Relaxed structures: Mn2ZnAl

Films of Mn2ZnAl with (110) faces were cut to different thicknesses. Each has the bulk's composition, and bare surfaces. The in-plane lattice was held at the bulk's, and all atoms relaxed.

The (110) surface of Mn2ZnAl (P4/mmm), 3.8 Å film, spin-polarized, relaxed in PBEsol (Quantum ESPRESSO):
8
Lattice="6.9699 0 0 0 3.8188 0 0 0 14.9159" pbc="T T F"
Al 0 0 6.389
Zn 3.485 0 6.548
Mn 1.694 1.909 6.513
Mn 5.276 1.909 6.513
Mn 1.694 0 8.403
Mn 5.276 0 8.403
Zn 3.485 1.909 8.368
Al 0 1.909 8.527

The (110) surface of Mn2ZnAl (P4/mmm), 5.7 Å film, spin-polarized, relaxed in PBEsol (Quantum ESPRESSO):
12
Lattice="6.9699 0 0 0 3.8188 0 0 0 16.8318" pbc="T T F"
Al 0 0 6.393
Zn 3.485 0 6.537
Mn 1.728 1.909 6.556
Mn 5.242 1.909 6.556
Mn 1.697 0 8.416
Mn 5.273 0 8.416
Al 0 1.909 8.416
Zn 3.485 1.909 8.416
Zn 3.485 0 10.294
Mn 1.728 1.909 10.276
Mn 5.242 1.909 10.276
Al 0 0 10.438

The (110) surface of Mn2ZnAl (P4/mmm), 7.7 Å film, spin-polarized, relaxed in PBEsol (Quantum ESPRESSO):
16
Lattice="6.9699 0 0 0 3.8188 0 0 0 18.7477" pbc="T T F"
Al 0 0 6.422
Zn 3.485 0 6.546
Mn 1.744 1.909 6.565
Mn 5.226 1.909 6.565
Mn 1.712 0 8.422
Mn 5.258 0 8.422
Al 0 1.909 8.408
Zn 3.485 1.909 8.444
Al 0 0 10.34
Zn 3.485 0 10.304
Mn 1.712 1.909 10.325
Mn 5.258 1.909 10.325
Mn 1.744 0 12.183
Mn 5.226 0 12.183
Zn 3.485 1.909 12.202
Al 0 1.909 12.326
